Computed properties of Zn6SeTe5 (Cm)

This crystal was built from Hg6SeTe5 (Cm; itself made from HgTe by substitution) by replacing Hg by Zn.

Method
The geometry is from PBEsol (VASP, 450 eV cutoff) under symmetry constraints. Single-point runs followed with the hybrid HSEsol (VASP) and r2SCAN (GPAW). Values from the machine-learned potential PET-MAD-S 1.6 follow a separate relaxation.

Computing times, on virtual CPUs of a shared server
Method | k-points | One run
PBEsol (VASP) | 4×4×3 | not given
r2SCAN (GPAW) | 4×4×3 | 8.7 min on 6 CPUs
HSEsol (VASP) | 2×2×2 | not given
PET-MAD-S 1.6 | n/a | under 1 s on 1 CPU
One run is the wall time to compute the 12-atom cell from scratch, at fixed geometry with those k-points, plus any analysis of its bands, orbitals and charges, which differs between methods.

Spin-orbit coupling is left out of the properties listed below, though the crystal holds Te.

Properties
Property | Method and value
Band gap (eV) | PBEsol gives 1.05, HSEsol gives 1.98, r2SCAN gives 1.68
Formation energy (eV/atom) | PBEsol gives −0.436, PET-MAD-S 1.6 gives −0.632
Volume per atom (Å³) | PBEsol gives 26.96, PET-MAD-S 1.6 gives 27.48
Bulk modulus (GPa) | PBEsol gives 53, PET-MAD-S 1.6 gives 49
Harmonic-mean electron mass (m_e) | PBEsol gives 0.087
Harmonic-mean hole mass (m_e) | PBEsol gives 0.19
Shear modulus (GPa) | PBEsol gives 25, PET-MAD-S 1.6 gives 25

In PBEsol the gap is direct; the valence edge is mainly Te p; the conduction edge is mainly Zn s and Te s.

Stability
At 0 K, PBEsol finds no imaginary vibration at the zone centre.

Structure
The crystal is monoclinic, Cm (No. 8), with a = 7.343 Å, b = 12.724 Å, c = 7.343 Å, β = 109.4°. Its sites are Se 2a (0.292, 0, 0.875); Te 4b (0.291, 0.1641, 0.374), 2a (0.793, 0, 0.374), 4b (0.292, 0.3324, 0.876); Zn 4b (0.172, 0.1578, 0.995), 2a (0.651, 0, 0.994), 4b (0.167, 0.3328, 0.499), 2a (0.172, 0, 0.518).